Trigonal CsNa2As from first principles

CsNa2As was modelled from CsNa2As (Pmmn; itself a constructed crystal) by relaxing it anew from a structure of space group R-3m.

We optimised the atoms and lattice with plane-wave HSE06 in VASP, keeping the symmetry. For comparison we relaxed it with r2SCAN (VASP), the machine-learned potential MACE-MPA-0 and mBEEF (VASP).

Computing times, on virtual CPUs of a shared AMD EPYC server
Method | k-points | One run
HSE06 (VASP) | 4×4×4 | not given
r2SCAN (VASP) | 7×7×7 | not given
mBEEF (VASP) | 7×7×7 | not given
rSCAN (GPAW) | 7×7×7 | 5.7 min on 2 CPUs
M05-2X (VASP) | 4×4×4 | not given
MACE-MPA-0 | n/a | under 1 s on 1 CPU
One run is the wall time to compute the 4-atom cell from scratch, at fixed geometry with those k-points, plus any analysis of its bands, orbitals and charges, which differs between methods. Semilocal runs correct the energies, forces and stresses of HSE06 (VASP) for a coarse k-mesh, and a single run's time leaves them out.

mBEEF is a meta-GGA that was fitted to molecules, solids and adsorption together. mBEEF typically makes a semiconductor's gap 0.5 eV too narrow.

Trigonal, R-3m (No. 166, hexagonal axes), with a = 5.060 Å, c = 18.712 Å
Na 6c (0, 0, 0.1951)
As 3b (0, 0, 1/2)
Cs 3a (0, 0, 0)

Property | HSE06 | r2SCAN | MACE-MPA-0 | mBEEF
Band gap (eV) | 0.64 | 0.52 | n/a | 0.73
Formation energy (eV/atom) | −0.407 | −0.495 | −0.355 | −0.451
Volume per atom (Å³) | 34.58 | 34.31 | 35.49 | 34.77
Bulk modulus (GPa) | n/a | n/a | 11 | n/a
Harmonic-mean electron mass (m_e) | n/a | 0.137 | n/a | 0.177
Harmonic-mean hole mass (m_e) | n/a | 0.34 | n/a | 0.43
Highest TO phonon at Γ (cm⁻¹) | n/a | n/a | 194 | n/a

In HSE06 the gap is direct; the valence edge is mainly As p; the conduction edge is mainly As s, Cs s and Na s. M05-2X typically makes a semiconductor's gap 2.1 eV too wide. The hybrid M05-2X in the program VASP disagrees on the band gap, giving 2.40 eV. All-electron LDA (VWN) in the program FLEUR disagrees on the band gap, giving 0.00 eV.

At 0 K, PBEsol in the program VASP finds no imaginary vibration at the zone centre, though MACE-MPA-0 finds it unstable, with imaginary vibration in a supercell of 32 atoms (down to 41i cm⁻¹). In HSE06 another structure, of space group Pmmn, lies 24 meV/atom lower.